Relaxed structures: TiPtS4

One point defect at a time was put into TiPtS4: S vacancy (site 1 of 4); S-on-Pt antisite; Ti-on-Pt antisite. The perfect cell has 36 atoms. Its lattice was held, and the atoms relaxed.

TiPtS4 (P-3m1), relaxed in rVV10:
{"group": "P-3m1", "cell": {"a": 3.54, "c": 21.755}, "sites": [["Pt", "2c", 0, 0, 0.3797], ["S", "2d", "1/3", "2/3", 0.193], ["S", "2d", "1/3", "2/3", 0.4388], ["S", "2d", "1/3", "2/3", 0.6796], ["S", "2d", "1/3", "2/3", 0.9342], ["Ti", "2c", 0, 0, 0.1292]]}

TiPtS4 (P-3m1), relaxed in r2SCAN+rVV10:
{"group": "P-3m1", "cell": {"a": 3.485, "c": 22.055}, "sites": [["Pt", "2c", 0, 0, 0.3789], ["S", "2d", "1/3", "2/3", 0.0665], ["S", "2d", "1/3", "2/3", 0.3214], ["S", "2d", "1/3", "2/3", 0.5639], ["S", "2d", "1/3", "2/3", 0.8087], ["Ti", "2c", 0, 0, 0.1288]]}

A neutral S vacancy (site 1 of 4) in TiPtS4 (P-3m1), 36-atom cell, relaxed in r2SCAN+D3(BJ):
{"group": "P31m", "cell": {"a": 6.031, "c": 21.882}, "sites": [["Pt", "3c", 0, 0.3333, 0.3787], ["Pt", "3c", 0, 0.3336, 0.6203], ["S", "1a", 0, 0, 0.0665], ["S", "1a", 0, 0, 0.3209], ["S", "1a", 0, 0, 0.563], ["S", "2b", "1/3", "2/3", 0.066], ["S", "2b", "1/3", "2/3", 0.3209], ["S", "2b", "1/3", "2/3", 0.5627], ["S", "2b", "1/3", "2/3", 0.8076], ["S", "3c", 0, 0.6667, 0.192], ["S", "3c", 0, 0.6667, 0.4363], ["S", "3c", 0, 0.6682, 0.6783], ["S", "3c", 0, 0.7006, 0.9323], ["Ti", "3c", 0, 0.3338, 0.1292], ["Ti", "3c", 0, 0.3911, 0.8756]]}

A neutral S vacancy (site 1 of 4) in TiPtS4 (P-3m1), 36-atom cell, relaxed in rVV10:
{"group": "P31m", "cell": {"a": 6.131, "c": 21.755}, "sites": [["Pt", "3c", 0, 0.3333, 0.6205], ["Pt", "3c", 0, 0.3336, 0.3804], ["S", "1a", 0, 0, 0.4391], ["S", "1a", 0, 0, 0.6797], ["S", "1a", 0, 0, 0.9337], ["S", "2b", "1/3", "2/3", 0.1941], ["S", "2b", "1/3", "2/3", 0.4394], ["S", "2b", "1/3", "2/3", 0.6798], ["S", "2b", "1/3", "2/3", 0.9343], ["S", "3c", 0, 0.6667, 0.8066], ["S", "3c", 0, 0.6668, 0.5615], ["S", "3c", 0, 0.6687, 0.3209], ["S", "3c", 0, 0.7013, 0.068], ["Ti", "3c", 0, 0.3339, 0.8702], ["Ti", "3c", 0, 0.3928, 0.1251]]}

A neutral S vacancy (site 1 of 4) in TiPtS4 (P-3m1), 36-atom cell, relaxed in r2SCAN+rVV10:
{"group": "P31m", "cell": {"a": 6.036, "c": 22.055}, "sites": [["Pt", "3c", 0, 0.6665, 0.3798], ["Pt", "3c", 0, 0.6667, 0.6215], ["S", "1a", 0, 0, 0.4368], ["S", "1a", 0, 0, 0.6789], ["S", "1a", 0, 0, 0.9332], ["S", "2b", "1/3", "2/3", 0.1917], ["S", "2b", "1/3", "2/3", 0.4371], ["S", "2b", "1/3", "2/3", 0.6789], ["S", "2b", "1/3", "2/3", 0.9336], ["S", "3c", 0, 0.2994, 0.0677], ["S", "3c", 0, 0.3319, 0.3222], ["S", "3c", 0, 0.3332, 0.8083], ["S", "3c", 0, 0.3333, 0.5642], ["Ti", "3c", 0, 0.6089, 0.1241], ["Ti", "3c", 0, 0.6662, 0.8707]]}

A neutral S-on-Pt antisite in TiPtS4 (P-3m1), 36-atom cell, relaxed in r2SCAN+D3(BJ):
{"group": "P31m", "cell": {"a": 6.031, "c": 21.882}, "sites": [["Pt", "1a", 0, 0, 0.3783], ["Pt", "2b", "1/3", "2/3", 0.3781], ["Pt", "2b", "1/3", "2/3", 0.6207], ["S", "1a", 0, 0, 0.6213], ["S", "3c", 0, 0.3328, 0.9347], ["S", "3c", 0, 0.3334, 0.1918], ["S", "3c", 0, 0.3339, 0.4358], ["S", "3c", 0, 0.3406, 0.6806], ["S", "3c", 0, 0.6659, 0.5614], ["S", "3c", 0, 0.666, 0.8091], ["S", "3c", 0, 0.6667, 0.0662], ["S", "3c", 0, 0.667, 0.3204], ["Ti", "1a", 0, 0, 0.1289], ["Ti", "1a", 0, 0, 0.8715], ["Ti", "2b", "1/3", "2/3", 0.1289], ["Ti", "2b", "1/3", "2/3", 0.8725]]}

A neutral S-on-Pt antisite in TiPtS4 (P-3m1), 36-atom cell, relaxed in rVV10:
{"group": "P31m", "cell": {"a": 6.131, "c": 21.755}, "sites": [["Pt", "1a", 0, 0, 0.6211], ["Pt", "2b", "1/3", "2/3", 0.3799], ["Pt", "2b", "1/3", "2/3", 0.6213], ["S", "1a", 0, 0, 0.3792], ["S", "3c", 0, 0.3324, 0.065], ["S", "3c", 0, 0.3334, 0.807], ["S", "3c", 0, 0.334, 0.5621], ["S", "3c", 0, 0.3398, 0.3185], ["S", "3c", 0, 0.6638, 0.4408], ["S", "3c", 0, 0.6654, 0.1922], ["S", "3c", 0, 0.6667, 0.9341], ["S", "3c", 0, 0.667, 0.6804], ["Ti", "1a", 0, 0, 0.1301], ["Ti", "1a", 0, 0, 0.8706], ["Ti", "2b", "1/3", "2/3", 0.1274], ["Ti", "2b", "1/3", "2/3", 0.8708]]}

A neutral S-on-Pt antisite in TiPtS4 (P-3m1), 36-atom cell, relaxed in r2SCAN+rVV10:
{"group": "P31m", "cell": {"a": 6.036, "c": 22.055}, "sites": [["Pt", "1a", 0, 0, 0.6217], ["Pt", "2b", "1/3", "2/3", 0.3794], ["Pt", "2b", "1/3", "2/3", 0.6219], ["S", "1a", 0, 0, 0.3788], ["S", "3c", 0, 0.333, 0.6792], ["S", "3c", 0, 0.3333, 0.9334], ["S", "3c", 0, 0.3338, 0.4383], ["S", "3c", 0, 0.334, 0.1905], ["S", "3c", 0, 0.6582, 0.3198], ["S", "3c", 0, 0.6661, 0.5645], ["S", "3c", 0, 0.6667, 0.8086], ["S", "3c", 0, 0.6672, 0.0656], ["Ti", "1a", 0, 0, 0.1285], ["Ti", "1a", 0, 0, 0.8711], ["Ti", "2b", "1/3", "2/3", 0.1276], ["Ti", "2b", "1/3", "2/3", 0.8711]]}

A neutral Ti-on-Pt antisite in TiPtS4 (P-3m1), 36-atom cell, relaxed in r2SCAN+D3(BJ):
36
Lattice="5.2226 -3.0153 0 0 -6.0306 0 0 0 -21.8823" pbc="T T T"
S 3.481 -8.036 -20.434
S 1.74 -5.021 -20.434
S 5.222 -5.021 -20.434
Ti 5.222 -9.04 -19.062
Ti 3.481 -6.025 -19.065
Ti 1.74 -3.01 -19.065
S 1.74 -7.031 -17.691
S 5.222 -7.031 -17.691
S 3.481 -4.016 -17.691
S 3.483 -8.039 -14.91
S 1.754 -5.023 -14.911
S 0.006 -2.016 -14.91
Pt 0.008 -6.03 -13.658
Pt 3.488 -6.031 -13.643
Pt 1.748 -3.016 -13.643
S 0.006 -4.028 -12.385
S 3.5 -4.016 -12.393
S 1.74 -1.004 -12.388
S 1.793 -5.044 -9.707
S 3.414 -2.078 -9.598
S 5.178 -5.048 -9.545
Pt 3.444 -6.079 -8.297
Ti 0.097 -5.87 -8.284
Pt 1.693 -3.085 -8.297
S 3.466 -4.065 -7.044
S 1.716 -1.1 -6.981
S 5.165 -6.985 -6.886
S 3.47 -8.03 -4.136
S 1.732 -5.013 -4.142
S 5.21 -5.01 -4.13
Ti 5.212 -9.032 -2.779
Ti 3.472 -6.017 -2.757
Ti 1.73 -3.001 -2.757
S 1.731 -7.022 -1.393
S 5.213 -7.025 -1.393
S 3.471 -4.008 -1.393

A neutral Ti-on-Pt antisite in TiPtS4 (P-3m1), 36-atom cell, relaxed in rVV10:
36
Lattice="5.3095 -3.0654 0 0 -6.1309 0 0 0 -21.7551" pbc="T T T"
S 3.539 -8.173 -20.321
S 1.768 -5.108 -20.321
S 5.308 -5.106 -20.321
Ti 0.001 -6.128 -18.934
Ti 3.54 -6.127 -18.947
Ti 1.771 -3.062 -18.947
S 1.77 -7.151 -17.558
S 5.309 -7.15 -17.558
S 3.538 -4.086 -17.559
S 1.783 -5.111 -14.84
S 0.005 -2.055 -14.84
S 3.539 -2.047 -14.839
Pt 0.007 -0.004 -13.564
Pt 3.545 -6.136 -13.547
Pt 1.776 -3.072 -13.548
S 0.004 -4.1 -12.265
S 3.558 -4.087 -12.275
S 1.766 -1.026 -12.269
S 1.809 -5.137 -9.698
S 3.484 -2.121 -9.584
S 5.266 -5.118 -9.528
Pt 3.502 -6.18 -8.265
Pt 1.72 -3.138 -8.265
Ti 0.102 -5.954 -8.244
S 3.533 -4.126 -6.993
S 1.732 -1.112 -6.93
S 5.251 -7.111 -6.824
S 3.526 -8.158 -4.144
S 1.764 -5.091 -4.15
S 5.298 -5.089 -4.136
Ti 5.3 -9.174 -2.802
Ti 3.531 -6.109 -2.739
Ti 1.759 -3.042 -2.74
S 1.758 -7.133 -1.381
S 5.3 -7.139 -1.382
S 3.53 -4.068 -1.381

A neutral Ti-on-Pt antisite in TiPtS4 (P-3m1), 36-atom cell, relaxed in r2SCAN+rVV10:
36
Lattice="5.2273 -3.018 0 0 -6.0359 0 0 0 -22.055" pbc="T T T"
S 3.484 -8.043 -20.587
S 1.742 -5.025 -20.587
S 5.227 -5.025 -20.587
Ti 5.227 -9.049 -19.211
Ti 3.484 -6.031 -19.214
Ti 1.742 -3.013 -19.214
S 1.742 -7.037 -17.837
S 0 -4.019 -17.837
S 3.484 -4.019 -17.838
S 3.487 -8.046 -15.022
S 1.756 -5.027 -15.023
S 0.007 -2.017 -15.022
Pt 0.008 -6.035 -13.768
Pt 3.492 -6.036 -13.754
Pt 1.751 -3.018 -13.754
S 1.742 -7.04 -12.496
S 0.006 -4.031 -12.493
S 3.503 -4.019 -12.501
S 1.796 -5.044 -9.776
S 3.415 -2.078 -9.662
S 5.181 -5.054 -9.611
Pt 3.444 -6.083 -8.36
Ti 0.102 -5.877 -8.351
Pt 1.693 -3.087 -8.36
S 3.467 -4.067 -7.105
S 1.718 -1.102 -7.038
S 5.167 -6.991 -6.949
S 3.473 -8.038 -4.162
S 1.733 -5.019 -4.167
S 5.215 -5.015 -4.156
Ti 5.217 -9.042 -2.796
Ti 3.475 -6.023 -2.781
Ti 1.731 -3.005 -2.781
S 1.732 -7.03 -1.412
S 5.217 -7.032 -1.412
S 3.473 -4.012 -1.412
